Relaxed structures: Hf3TiO8

Hydrostatic pressure was applied to Hf3TiO8. The atoms and the lattice relaxed at each pressure.

Hf3TiO8 (P4/mmm), at 20 GPa, relaxed in PBE (GPAW):
{"group": "P4/mmm", "cell": {"a": 3.481, "c": 9.85}, "sites": [["Hf", "1b", 0, 0, 0.5], ["Hf", "2h", 0.5, 0.5, 0.2454], ["O", "4i", 0, 0.5, 0.1186], ["O", "4i", 0, 0.5, 0.3728], ["Ti", "1a", 0, 0, 0]]}
